Relaxed structures: HfWN2

One point defect at a time was put into HfWN2: N vacancy (next to 2 Hf and 3 W); B interstitial. The perfect cell has 32 atoms. Its lattice was held, and the atoms relaxed.

A neutral N vacancy (next to 2 Hf and 3 W) in HfWN2 (P-6m2), 32-atom cell, relaxed in PBE (VASP):
{"group": "P-6m2", "cell": {"a": 7.309, "c": 8.79}, "sites": [["Hf", "2g", 0, 0, 0.2441], ["Hf", "6n", 0.0008, 0.5004, 0.2528], ["N", "1b", 0, 0, 0.5], ["N", "2h", "1/3", "2/3", 0.249], ["N", "3j", 0.0114, 0.5057, 0], ["N", "3k", 0.5024, 0.0048, 0.5], ["N", "6n", 0.3339, 0.167, 0.249], ["W", "1c", "1/3", "2/3", 0], ["W", "1d", "1/3", "2/3", 0.5], ["W", "3j", 0.3496, 0.1748, 0], ["W", "3k", 0.3247, 0.1623, 0.5]]}

A neutral B interstitial in HfWN2 (P-6m2), 32-atom cell, relaxed in PBE (VASP):
33
Lattice="7.3093 0 0 -3.6547 6.3301 0 0 0 8.7902" pbc="T T T"
Hf 1.707 1.001 1.96
Hf 5.306 1.114 1.982
N -0.108 2.065 1.951
N 3.446 2.188 1.954
Hf 3.605 4.287 1.96
N -1.821 5.229 1.953
N 1.776 5.327 1.951
Hf -0.002 4.179 2.086
N 1.714 1.036 4.165
N 5.275 1.132 4.165
W -0.111 2.01 4.165
W 3.438 2.193 4.165
N -0.059 4.211 4.165
N 3.578 4.264 4.165
W -1.901 5.275 4.165
W 1.821 5.358 4.165
Hf -0.002 4.179 6.244
Hf 5.306 1.114 6.349
Hf 1.707 1.001 6.371
N -0.108 2.065 6.38
N 3.446 2.188 6.376
Hf 3.605 4.287 6.371
N -1.821 5.229 6.377
N 1.776 5.327 6.38
N 1.709 0.863 8.56
N 5.111 1.227 8.56
W -0.225 1.854 8.56
W 3.349 2.244 8.56
N 1.362 3.391 8.56
B 0.114 4.112 8.56
N 3.725 4.355 8.56
W -1.65 5.13 8.56
W 1.899 5.534 8.56
